EuGa2As2 (P2/m)

The starting structure is Materials Project mp-1225526.

Method
VASP relaxed the atoms and the lattice in PBE+U, with PBE PAW potentials (Ga_d, As, Eu), a 520 eV cutoff, Gaussian smearing of 0.1 eV, U = 6 eV on Eu f and 3×7×2 k-points along the computed cell's own vectors. The spins are collinear and spin–orbit coupling is left out, so no moment has an orbital part. An atom's moment is the part within a sphere round it, so the atoms' moments needn't add up to the cell's. In a test, a search of spin orders like the one below ended with antiparallel spins for three in four known antiferromagnets, and with parallel ones for seven in eight ferromagnets.

Computing times, on virtual CPUs of a shared server
Method | k-points | Work | Runs | Total CPU time
PBE+U (VASP) | 3×7×2 | 1 cell of 20 atoms, relaxed | 6 | 28 h
A total includes any relaxation, mostly from another method's geometry, and further runs for band edges, spin states, other properties or references, whose cells and meshes can differ.

The PBE+U formation energy is against the pure elements, each relaxed by the same method, and has no fitted corrections. In a test on known compounds, such values lay typically 0.05 eV per atom from measured enthalpies, and over 0.18 in one case of ten. It doesn't show whether the crystal is stable against other compounds.

Results
Net spin moment of the 20-atom cell: PBE+U gives 28.00 μB
Formation energy: PBE+U gives −0.649 eV/atom
Volume: PBE+U gives 24.81 Å³ per atom

In PBE+U the state given has parallel spins, and a gap at the computed k-points. Its spins started with sizes of 7 μB on Eu. The crystal was first relaxed from a start with parallel spins, and two other patterns of signs were then tried at that geometry. The first state is the one given. The nearest other had antiparallel spins that don't cancel, with a net moment of 14.00 μB for this cell, and lay within 1 meV per atom of Eu of it, above or below. So small a difference leaves the true order open. The relaxation kept the symmetry of the atoms and their starting spins. Any distortions of under 0.02 Å were then averaged out.

Structure
The crystal is monoclinic (P2/m). Its 20-atom cell in POSCAR format:
EuGa2As2
1.0
9.6373 0 -0.0313
0 4.0978 0
-1.1799 0 12.5685
Ga As Eu
8 8 4
Direct
0.6014 0.5 0.9461
0.3986 0.5 0.0539
0.1087 0.5 0.5628
0.8913 0.5 0.4372
0.1923 0 0.8231
0.8077 0 0.1769
0.3926 0 0.7176
0.6074 0 0.2824
0.7389 0 0.4699
0.2611 0 0.5301
0.0469 0.5 0.7576
0.9531 0.5 0.2424
0.7594 0 0.9756
0.2406 0 0.0244
0.5514 0.5 0.7446
0.4486 0.5 0.2554
0.7968 0 0.7257
0.2032 0 0.2743
0.5 0.5 0.5
0 0.5 0

Spin moments in μB, in the same order of atoms:
PBE+U: −0.01 −0.01 −0.01 −0.01 −0.01 −0.01 −0.01 −0.01 −0.02 −0.02 −0.02 −0.02 −0.02 −0.02 −0.02 −0.02 6.74 6.74 6.74 6.74